Relaxed structures: ScInF4

In ScInF4, one Sc atom in 6 was replaced by Ti or Ga. All runs used one cell of 36 atoms, in which the atoms and the lattice relaxed.

ScInF4 (P-1), relaxed in HSE06:
{"group": "P-1", "cell": {"a": 5.323, "b": 5.822, "c": 7.336, "alpha": 104.12, "beta": 111.27, "gamma": 90.0}, "sites": [["F", "2i", 0.0017, 0.068, 0.7806], ["F", "2i", 0.2212, 0.4319, 0.2194], ["F", "2i", 0.2709, 0.2894, 0.578], ["F", "2i", 0.307, 0.7894, 0.5779], ["In", "2i", 0.2414, 0.75, 0.9999], ["Sc", "1b", 0, 0, 0.5], ["Sc", "1h", 0.5, 0.5, 0.5]]}

ScInF4 (started in P-1), relaxed in PBEsol (doubtful: it relaxed to a cell whose proportions differ from the given one's by over 8%):
{"group": "C2/c", "cell": {"a": 13.34, "b": 5.22, "c": 5.75, "beta": 104.95}, "sites": [["F", "8f", 0.1082, 0.1021, 0.4434], ["F", "8f", 0.207, 0.4663, 0.1962], ["In", "4e", 0, 0.2549, 0.75], ["Sc", "4d", 0.25, 0.25, 0.5]]}

ScInF4 (P-1), relaxed in r2SCAN:
{"group": "P-1", "cell": {"a": 5.235, "b": 5.735, "c": 7.204, "alpha": 104.98, "beta": 111.3, "gamma": 90.0}, "sites": [["F", "2i", 0.0055, 0.44, 0.2155], ["F", "2i", 0.21, 0.94, 0.2155], ["F", "2i", 0.2479, 0.8137, 0.5833], ["F", "2i", 0.3354, 0.3137, 0.5833], ["In", "2i", 0.252, 0.25, 0.9999], ["Sc", "1f", 0.5, 0, 0.5], ["Sc", "1g", 0, 0.5, 0.5]]}

Ti substituting for Sc in ScInF4 (P-1), 1 in 6, spin-polarized, relaxed in HSE06:
{"group": "P-1", "cell": {"a": 7.863, "b": 8.136, "c": 10.412, "alpha": 93.84, "beta": 111.48, "gamma": 98.3}, "sites": [["F", "2i", 0.0504, 0.4506, 0.6706], ["F", "2i", 0.0683, 0.2107, 0.4274], ["F", "2i", 0.0818, 0.7272, 0.1448], ["F", "2i", 0.1095, 0.1201, 0.6994], ["F", "2i", 0.224, 0.547, 0.9687], ["F", "2i", 0.2513, 0.9424, 0.5193], ["F", "2i", 0.2623, 0.4572, 0.2386], ["F", "2i", 0.2831, 0.2159, 0.998], ["F", "2i", 0.3898, 0.1139, 0.3455], ["F", "2i", 0.4036, 0.8768, 0.0935], ["F", "2i", 0.4161, 0.3933, 0.8142], ["F", "2i", 0.4417, 0.7887, 0.3646], ["In", "2i", 0.0844, 0.1717, 0.1708], ["In", "2i", 0.2459, 0.5009, 0.4984], ["In", "2i", 0.4201, 0.8349, 0.8373], ["Sc", "1b", 0, 0, 0.5], ["Sc", "2i", 0.1668, 0.3332, 0.8341], ["Sc", "2i", 0.3343, 0.6682, 0.1682], ["Ti", "1f", 0.5, 0, 0.5]]}

Ti substituting for Sc in ScInF4 (P-1), 1 in 6, spin-polarized, relaxed in PBEsol (doubtful: it relaxed to a cell whose proportions differ from the given one's by over 8%):
{"group": "P-1", "cell": {"a": 7.747, "b": 8.012, "c": 10.186, "alpha": 93.12, "beta": 111.74, "gamma": 98.93}, "sites": [["F", "2i", 0.0483, 0.4447, 0.6621], ["F", "2i", 0.0775, 0.2121, 0.4253], ["F", "2i", 0.0864, 0.74, 0.1491], ["F", "2i", 0.1223, 0.1162, 0.7044], ["F", "2i", 0.2105, 0.5513, 0.9641], ["F", "2i", 0.2478, 0.9315, 0.5155], ["F", "2i", 0.2526, 0.4564, 0.2409], ["F", "2i", 0.2863, 0.2222, 0.0076], ["F", "2i", 0.3868, 0.1084, 0.3375], ["F", "2i", 0.4137, 0.8781, 0.0919], ["F", "2i", 0.421, 0.4059, 0.8192], ["F", "2i", 0.4544, 0.7857, 0.3695], ["In", "2i", 0.0754, 0.1671, 0.166], ["In", "2i", 0.2545, 0.5053, 0.503], ["In", "2i", 0.4094, 0.8307, 0.8325], ["Sc", "1b", 0, 0, 0.5], ["Sc", "2i", 0.167, 0.3332, 0.8346], ["Sc", "2i", 0.3346, 0.6682, 0.1685], ["Ti", "1f", 0.5, 0, 0.5]]}

Ti substituting for Sc in ScInF4 (P-1), 1 in 6, spin-polarized, relaxed in r2SCAN:
{"group": "P-1", "cell": {"a": 7.738, "b": 7.93, "c": 10.29, "alpha": 93.72, "beta": 111.9, "gamma": 97.9}, "sites": [["F", "2i", 0.0475, 0.447, 0.6628], ["F", "2i", 0.0768, 0.213, 0.4256], ["F", "2i", 0.0911, 0.7464, 0.1593], ["F", "2i", 0.1348, 0.1183, 0.7025], ["F", "2i", 0.1984, 0.5493, 0.9657], ["F", "2i", 0.2426, 0.9232, 0.5056], ["F", "2i", 0.2543, 0.4549, 0.2406], ["F", "2i", 0.2864, 0.2199, 0.0057], ["F", "2i", 0.3859, 0.1096, 0.3379], ["F", "2i", 0.4122, 0.8788, 0.092], ["F", "2i", 0.4252, 0.4129, 0.8287], ["F", "2i", 0.4676, 0.7867, 0.3681], ["In", "2i", 0.0779, 0.1677, 0.1677], ["In", "2i", 0.253, 0.5042, 0.5021], ["In", "2i", 0.4122, 0.8318, 0.834], ["Sc", "1b", 0, 0, 0.5], ["Sc", "2i", 0.1667, 0.3334, 0.8343], ["Sc", "2i", 0.3348, 0.6679, 0.1686], ["Ti", "1f", 0.5, 0, 0.5]]}

Ga substituting for Sc in ScInF4 (P-1), 1 in 6, relaxed in HSE06:
{"group": "P-1", "cell": {"a": 7.816, "b": 8.115, "c": 10.362, "alpha": 94.32, "beta": 111.49, "gamma": 97.98}, "sites": [["F", "2i", 0.0487, 0.4486, 0.6716], ["F", "2i", 0.0618, 0.2123, 0.4287], ["F", "2i", 0.0807, 0.7321, 0.1448], ["F", "2i", 0.1129, 0.118, 0.7009], ["F", "2i", 0.2233, 0.5486, 0.9706], ["F", "2i", 0.2574, 0.9481, 0.5147], ["F", "2i", 0.2646, 0.463, 0.2429], ["F", "2i", 0.2878, 0.2185, 0.001], ["F", "2i", 0.3985, 0.1151, 0.35], ["F", "2i", 0.4049, 0.8803, 0.0967], ["F", "2i", 0.4164, 0.3922, 0.8122], ["F", "2i", 0.4418, 0.7967, 0.3702], ["Ga", "1f", 0.5, 0, 0.5], ["In", "2i", 0.0916, 0.1702, 0.1756], ["In", "2i", 0.2476, 0.5054, 0.5002], ["In", "2i", 0.4159, 0.8361, 0.8311], ["Sc", "1b", 0, 0, 0.5], ["Sc", "2i", 0.1689, 0.3334, 0.836], ["Sc", "2i", 0.3344, 0.6725, 0.1704]]}

Ga substituting for Sc in ScInF4 (P-1), 1 in 6, relaxed in PBEsol (doubtful: it relaxed to a cell whose proportions differ from the given one's by over 8%):
{"group": "P-1", "cell": {"a": 7.703, "b": 7.992, "c": 10.143, "alpha": 93.62, "beta": 111.73, "gamma": 98.59}, "sites": [["F", "2i", 0.0469, 0.4426, 0.6627], ["F", "2i", 0.0725, 0.2136, 0.4271], ["F", "2i", 0.0857, 0.7453, 0.1501], ["F", "2i", 0.1268, 0.1145, 0.7053], ["F", "2i", 0.2087, 0.5521, 0.9657], ["F", "2i", 0.2519, 0.9346, 0.5098], ["F", "2i", 0.2541, 0.4616, 0.2439], ["F", "2i", 0.2899, 0.2245, 0.01], ["F", "2i", 0.394, 0.1094, 0.3401], ["F", "2i", 0.4146, 0.8803, 0.0939], ["F", "2i", 0.4219, 0.4053, 0.818], ["F", "2i", 0.4562, 0.7917, 0.3749], ["Ga", "1f", 0.5, 0, 0.5], ["In", "2i", 0.082, 0.166, 0.1703], ["In", "2i", 0.2564, 0.5087, 0.5051], ["In", "2i", 0.407, 0.8315, 0.8263], ["Sc", "1b", 0, 0, 0.5], ["Sc", "2i", 0.1689, 0.3334, 0.8361], ["Sc", "2i", 0.3342, 0.6724, 0.1701]]}

Ga substituting for Sc in ScInF4 (P-1), 1 in 6, relaxed in r2SCAN:
{"group": "P-1", "cell": {"a": 7.693, "b": 7.924, "c": 10.239, "alpha": 94.22, "beta": 111.89, "gamma": 97.62}, "sites": [["F", "2i", 0.0456, 0.4447, 0.6636], ["F", "2i", 0.0702, 0.2149, 0.4274], ["F", "2i", 0.089, 0.7505, 0.1586], ["F", "2i", 0.1365, 0.1168, 0.7036], ["F", "2i", 0.1985, 0.5511, 0.9675], ["F", "2i", 0.2502, 0.9312, 0.5026], ["F", "2i", 0.2559, 0.4603, 0.2438], ["F", "2i", 0.2905, 0.2226, 0.0084], ["F", "2i", 0.3943, 0.1113, 0.3425], ["F", "2i", 0.4131, 0.8817, 0.0953], ["F", "2i", 0.4256, 0.4112, 0.8261], ["F", "2i", 0.4652, 0.7944, 0.3742], ["Ga", "1f", 0.5, 0, 0.5], ["In", "2i", 0.0847, 0.1663, 0.1719], ["In", "2i", 0.2544, 0.5069, 0.5035], ["In", "2i", 0.4096, 0.8324, 0.8276], ["Sc", "1b", 0, 0, 0.5], ["Sc", "2i", 0.1689, 0.3342, 0.8361], ["Sc", "2i", 0.3344, 0.6724, 0.1707]]}
